Relaxed structures: TiTe2

In a sheet of TiTe2, every Te atom was replaced by S or Se. Each began in the structure of TiTe2, and the atoms and the in-plane lattice relaxed within its symmetry.

A sheet of TiTe2, relaxed in r2SCAN (VASP):
3
Lattice="3.792 0 0 -1.896 3.284 0 0 0 16.4406" pbc="T T F"
Te 1.896 1.095 6.512
Ti 0 0 8.22
Te 0 2.189 9.928
